Relaxed structures: Nb3Zn

One point defect at a time was put into Nb3Zn: Nb vacancy; C interstitial. The perfect cell has 32 atoms. Its lattice was held, and the atoms relaxed.

A neutral Nb vacancy in Nb3Zn (Pm-3n), 32-atom cell, relaxed in r2SCAN:
{"group": "I-4m2", "cell": {"a": 10.299, "c": 10.299}, "sites": [["Nb", "2b", 0, 0, 0.5], ["Nb", "2c", 0, 0.5, 0.25], ["Nb", "2d", 0, 0.5, 0.75], ["Nb", "4e", 0, 0, 0.2312], ["Nb", "4f", 0, 0.5, 0.0007], ["Nb", "16j", 0.1219, 0.2462, 0.3714], ["Nb", "16j", 0.1259, 0.2521, 0.8753], ["Zn", "8i", 0, 0.2483, 0.6266], ["Zn", "8i", 0, 0.2534, 0.1231]]}

A neutral Nb vacancy in Nb3Zn (Pm-3n), 32-atom cell, relaxed in PBEsol:
{"group": "I-4m2", "cell": {"a": 10.214, "c": 10.214}, "sites": [["Nb", "2b", 0, 0, 0.5], ["Nb", "2c", 0, 0.5, 0.25], ["Nb", "2d", 0, 0.5, 0.75], ["Nb", "4e", 0, 0, 0.2323], ["Nb", "4f", 0, 0.5, 0.0013], ["Nb", "16j", 0.1226, 0.2466, 0.3719], ["Nb", "16j", 0.1256, 0.2519, 0.875], ["Zn", "8i", 0, 0.2487, 0.6261], ["Zn", "8i", 0, 0.2526, 0.1232]]}

A neutral C interstitial in Nb3Zn (Pm-3n), 32-atom cell, relaxed in r2SCAN:
33
Lattice="-5.1493 -5.1493 5.1493 5.1493 5.1493 5.1493 -5.1493 5.1493 5.1493" pbc="T T T"
Zn -2.543 -2.506 2.552
Nb -1.334 0.04 2.552
Nb -0.112 2.591 3.844
Nb 2.648 3.859 4.897
Zn -5.117 0.049 5.148
Zn 0.009 0.035 5.115
Nb -2.561 1.33 5.119
Nb -2.547 3.877 5.157
Nb -2.501 -1.29 5.357
Nb -5.262 -2.559 6.41
Nb -5.169 2.59 6.406
Nb 0.083 2.704 6.393
C -1.745 -1.454 7.702
Nb -3.751 -0.092 7.702
Nb -6.432 0.021 7.702
Nb -1.086 0.41 7.702
Zn -2.612 2.605 7.702
Nb -3.956 4.968 7.702
Nb -1.22 5.073 7.702
Nb 1.299 5.197 7.702
Zn -2.859 7.304 7.702
Nb -0.118 7.774 8.947
Nb -5.169 2.59 8.997
Nb 0.083 2.704 9.01
Nb -7.743 1.257 10.197
Nb -2.547 3.877 10.246
Zn -5.117 0.049 10.255
Zn 0.009 0.035 10.288
Nb -2.561 1.33 10.284
Nb -2.594 6.406 10.356
Nb -5.267 2.625 11.605
Zn -2.635 2.6 12.851
Nb -3.734 5.148 12.851

A neutral C interstitial in Nb3Zn (Pm-3n), 32-atom cell, relaxed in PBEsol:
33
Lattice="-5.107 -5.107 5.107 5.107 5.107 5.107 -5.107 5.107 5.107" pbc="T T T"
Zn -2.518 -2.48 2.531
Nb -1.321 0.047 2.531
Nb -0.116 2.57 3.814
Nb 2.631 3.827 4.85
Zn -5.097 -5.071 5.097
Zn -5.078 0.049 5.102
Zn 0.01 0.036 5.072
Nb -2.546 1.313 5.075
Nb -2.526 3.843 5.113
Nb -2.475 -1.28 5.32
Nb 0.09 2.679 6.341
Nb -5.223 -2.537 6.356
Nb -5.12 2.564 6.354
C -1.734 -1.445 7.638
Nb -3.718 -0.087 7.638
Nb -6.367 0.021 7.638
Nb -1.074 0.418 7.638
Zn -2.589 2.58 7.638
Nb -3.914 4.918 7.638
Nb -1.224 5.033 7.638
Nb 1.282 5.156 7.638
Zn -2.847 7.241 7.638
Nb -5.12 2.564 8.922
Nb 0.09 2.679 8.935
Nb -0.115 7.713 8.877
Nb -7.685 1.253 10.11
Zn -5.078 0.049 10.174
Nb -2.546 1.313 10.202
Nb -2.526 3.843 10.164
Nb -2.578 6.36 10.274
Nb -5.222 2.606 11.506
Zn -2.617 2.579 12.745
Nb -3.703 5.104 12.745
